Relaxed structures: Ni3Al

Films of Ni3Al were cut with (0001) or (10-10) faces. Each has the bulk's composition, and bare surfaces. The in-plane lattice was held at the bulk's, and all atoms relaxed.

Ni3Al (P63/mmc), spin-polarized, relaxed in PBEsol (VASP):
{"group": "P6_3/mmc", "cell": {"a": 5.005, "c": 4.025}, "sites": [["Al", "2c", "1/3", "2/3", 0.25], ["Ni", "6h", 0.1644, 0.3287, 0.75]]}

Ni3Al (P63/mmc), spin-polarized, relaxed in LDA (our DFT code):
{"group": "P6_3/mmc", "cell": {"a": 4.952, "c": 3.98}, "sites": [["Al", "2c", "1/3", "2/3", 0.25], ["Ni", "6h", 0.1644, 0.3288, 0.75]]}

The (0001) surface of Ni3Al (P63/mmc), 8.1 Å film, spin-polarized, relaxed in PBEsol (VASP):
16
Lattice="5.0047 0 0 -2.5023 4.3342 0 0 0 19.0387" pbc="T T F"
Ni 1.256 0.725 6.533
Ni 3.749 0.725 6.533
Al 0 2.889 6.455
Ni 2.502 2.884 6.533
Ni 0 1.421 8.503
Al 2.502 1.445 8.536
Ni -1.272 3.624 8.503
Ni 1.272 3.624 8.503
Ni 1.231 0.711 10.536
Ni 3.774 0.711 10.536
Al 0 2.889 10.503
Ni 2.502 2.913 10.536
Ni 0 1.45 12.506
Ni -1.247 3.609 12.506
Ni 1.247 3.609 12.506
Al 2.502 1.445 12.584

The (0001) surface of Ni3Al (P63/mmc), 8.1 Å film, spin-polarized, relaxed in LDA (our DFT code):
16
Lattice="4.9516 0 0 -2.4758 4.2882 0 0 0 19.0387" pbc="T T F"
Al 0 2.859 6.479
Ni 1.243 0.718 6.57
Ni 3.709 0.718 6.57
Ni 2.476 2.853 6.57
Ni 0 1.408 8.514
Al 2.476 1.429 8.547
Ni -1.257 3.584 8.514
Ni 1.257 3.584 8.514
Ni 1.219 0.704 10.524
Ni 3.732 0.704 10.524
Al 0 2.859 10.491
Ni 2.476 2.88 10.524
Ni 0 1.435 12.469
Ni -1.233 3.571 12.469
Ni 1.233 3.571 12.469
Al 2.476 1.429 12.56

The (10-10) surface of Ni3Al (P63/mmc), 8.7 Å film, spin-polarized, relaxed in PBEsol (VASP):
16
Lattice="4.0249 0 0 0 5.0047 0 0 0 20.2236" pbc="T T F"
Al 1.006 0 6.559
Ni 1.006 2.502 6.667
Ni 3.019 1.255 7.213
Ni 3.019 3.749 7.213
Ni 1.006 1.253 8.691
Ni 1.006 3.752 8.691
Al 3.019 0 9.383
Ni 3.019 2.502 9.354
Al 1.006 2.502 10.84
Ni 1.006 0 10.869
Ni 3.019 1.249 11.532
Ni 3.019 3.755 11.532
Ni 1.006 1.247 13.011
Ni 1.006 3.758 13.011
Ni 3.019 0 13.556
Al 3.019 2.502 13.665

The (10-10) surface of Ni3Al (P63/mmc), 8.7 Å film, spin-polarized, relaxed in LDA (our DFT code) (doubtful):
16
Lattice="3.98 0 0 0 4.9516 0 0 0 20.2236" pbc="T T F"
Al 0.995 0 6.587
Ni 0.995 2.476 6.712
Ni 2.985 1.242 7.244
Ni 2.985 3.71 7.244
Ni 0.995 1.237 8.706
Ni 0.995 3.715 8.706
Al 2.985 0 9.393
Ni 2.985 2.476 9.362
Al 0.995 2.476 10.83
Ni 0.995 0 10.862
Ni 2.985 1.239 11.517
Ni 2.985 3.713 11.517
Ni 0.995 1.234 12.979
Ni 0.995 3.717 12.979
Ni 2.985 0 13.512
Al 2.985 2.476 13.637
